Relaxed structures: VRu

In VRu, one V atom in 16 was replaced by Al or Ni. All runs used one cell of 32 atoms, in which the atoms and the lattice relaxed.

Al substituting for V in VRu (Pm-3m), 1 in 16, relaxed in r2SCAN:
{"group": "Fm-3m", "cell": {"a": 11.943}, "sites": [["Al", "4a", 0, 0, 0], ["Ru", "32f", 0.1226, 0.1226, 0.3774], ["Ru", "32f", 0.1255, 0.1255, 0.1255], ["V", "4b", 0, 0, 0.5], ["V", "8c", 0.25, 0.25, 0.25], ["V", "24d", 0, 0.25, 0.25], ["V", "24e", 0, 0, 0.2466]]}

Al substituting for V in VRu (Pm-3m), 1 in 16, relaxed in PBEsol:
{"group": "Fm-3m", "cell": {"a": 11.881}, "sites": [["Al", "4a", 0, 0, 0], ["Ru", "32f", 0.123, 0.123, 0.377], ["Ru", "32f", 0.1254, 0.1254, 0.1254], ["V", "4b", 0, 0, 0.5], ["V", "8c", 0.25, 0.25, 0.25], ["V", "24d", 0, 0.25, 0.25], ["V", "24e", 0, 0, 0.2473]]}

Al substituting for V in VRu (Pm-3m), 1 in 16, relaxed in HSE06:
{"group": "Fm-3m", "cell": {"a": 11.884}, "sites": [["Al", "4a", 0, 0, 0], ["Ru", "32f", 0.1213, 0.1213, 0.3787], ["Ru", "32f", 0.1262, 0.1262, 0.1262], ["V", "4b", 0, 0, 0.5], ["V", "8c", 0.25, 0.25, 0.25], ["V", "24d", 0, 0.25, 0.25], ["V", "24e", 0, 0, 0.245]]}

Al substituting for V in VRu (Pm-3m), 1 in 16, relaxed in HSEsol:
{"group": "Fm-3m", "cell": {"a": 11.799}, "sites": [["Al", "4a", 0, 0, 0], ["Ru", "32f", 0.1216, 0.1216, 0.3784], ["Ru", "32f", 0.126, 0.126, 0.126], ["V", "4b", 0, 0, 0.5], ["V", "8c", 0.25, 0.25, 0.25], ["V", "24d", 0, 0.25, 0.25], ["V", "24e", 0, 0, 0.2452]]}

Ni substituting for V in VRu (Pm-3m), 1 in 16, relaxed in r2SCAN:
{"group": "Fm-3m", "cell": {"a": 11.924}, "sites": [["Ni", "4a", 0, 0, 0], ["Ru", "32f", 0.1217, 0.1217, 0.3783], ["Ru", "32f", 0.1276, 0.1276, 0.1276], ["V", "4b", 0, 0, 0.5], ["V", "8c", 0.25, 0.25, 0.25], ["V", "24d", 0, 0.25, 0.25], ["V", "24e", 0, 0, 0.2396]]}

Ni substituting for V in VRu (Pm-3m), 1 in 16, relaxed in PBEsol:
{"group": "Fm-3m", "cell": {"a": 11.861}, "sites": [["Ni", "4a", 0, 0, 0], ["Ru", "32f", 0.1217, 0.1217, 0.3783], ["Ru", "32f", 0.1273, 0.1273, 0.1273], ["V", "4b", 0, 0, 0.5], ["V", "8c", 0.25, 0.25, 0.25], ["V", "24d", 0, 0.25, 0.25], ["V", "24e", 0, 0, 0.2398]]}

Ni substituting for V in VRu (Pm-3m), 1 in 16, relaxed in HSE06:
{"group": "Fm-3m", "cell": {"a": 11.886}, "sites": [["Ni", "4a", 0, 0, 0], ["Ru", "32f", 0.1213, 0.1213, 0.3787], ["Ru", "32f", 0.131, 0.131, 0.131], ["V", "4b", 0, 0, 0.5], ["V", "8c", 0.25, 0.25, 0.25], ["V", "24d", 0, 0.25, 0.25], ["V", "24e", 0, 0, 0.2357]]}
